Crystal record: BaAgPO4 (P-421m)

This crystal was built from BaAgPS4 (I-4) by replacing S by O, then rearranging the Ag and Ba atoms into a pattern of space group P-421m.

Method
Structure relaxed by HSE06 in the program VASP. Relaxed separately: r2SCAN (VASP) and the machine-learned potential SevenNet-0.

Computing times, on virtual CPUs of a shared Intel Xeon server
Method | k-points | One run
HSE06 (VASP) | 2×2×2 | not given
r2SCAN (VASP) | 5×5×4 | not given
OFR2 (VASP) | 5×5×4 | not given
rSCAN (GPAW) | 5×5×4 | 16 min on 8 CPUs
B3LYP (Quantum ESPRESSO) | 3×3×2 | not given
HSE06+BSE (VASP) | 4×4×3 | not given
SevenNet-0 | n/a | under 1 s on 1 CPU
One run is the wall time to compute the 14-atom cell from scratch, at fixed geometry with those k-points, plus any analysis of its bands, orbitals and charges, which differs between methods. Semilocal runs correct the energies, forces and stresses of HSE06 (VASP) for a coarse k-mesh, and a single run's time leaves them out. The time of a method with +BSE in its name includes its semilocal bands and screening, but not the run whose gap it borrows.

A machine-learned potential finds that this structure, once disturbed, distorts and gains at least 101 meV per atom. The formation energy's elemental references include orthorhombic P. Optical values are for the mean permittivity over polarisations, from direct transitions, broadened by 0.1 eV or more, and lack excitons, local fields and phonons. They have a k-mesh of their own (8×8×6), which can leave them a few per cent off. For HSE06 they come from its own bands, often on a coarser mesh. The onset of absorption is not the band gap. In tests on known crystals, it was typically 23% too low in PBEsol and 8% too low in r2SCAN, but 9% too high with the hybrid HSE06. In tests on transparent crystals, the index at 589 nm was typically 11% too high in PBEsol and 6% too high in r2SCAN, and 3 or 4% off with the hybrid HSE06. The HSE06 k-mesh is coarse, which can put its gap about 0.1 eV off.

Properties
Band gap (eV): HSE06 gives 3.71, r2SCAN gives 2.25
Formation energy (eV/atom): HSE06 gives −2.232, r2SCAN gives −2.279, SevenNet-0 gives −2.107
Volume per atom (Å³): HSE06 gives 18.99, r2SCAN gives 18.34, SevenNet-0 gives 19.82
Onset of strong absorption (10 per μm), in eV: HSE06 gives 6.77, r2SCAN gives 5.52
Reflectance at 589 nm (%): HSE06 gives 5.4, r2SCAN gives 7.3
Refractive index at 589 nm: HSE06 gives 1.60, r2SCAN gives 1.74

In HSE06 the conduction edge is mainly Ag s and O s. Excitons were added by the Bethe-Salpeter equation (HSE06+BSE, in VASP), on r2SCAN bands moved rigidly to the gap of HSE06. A supercell's folded zone can make an indirect gap and its exciton count as direct. In tests, such excitons' binding energies lay 10 to 90% above those of published calculations. The ions are held still. In a polar crystal their screening weakens the real binding, at times severalfold if it is well under 1 eV. In HSE06+BSE, the lowest direct exciton's binding energy is 1.50 eV. The binding energy counts from the smallest direct gap, and that exciton is dark or weak.

Stability
At 0 K, SevenNet-0 finds it unstable, with imaginary vibration at the zone centre (down to 44i cm⁻¹). In HSE06 another ordering, of space group I-4, lies 63 meV/atom lower.

Structure
The crystal is tetragonal, P-421m (No. 113), with a = 6.004 Å, c = 7.376 Å. Its sites are P 2c (1/2, 0, 0.229); O 4e (0.353, 0.147, 0.355), 4e (0.654, 0.154, 0.121); Ag 2a (0, 0, 0); Ba 2b (0, 0, 1/2). Ba has 4 O at 2.53 Å; Ag has 4 O at 2.44 Å; P has 4 O at 1.53 to 1.56 Å.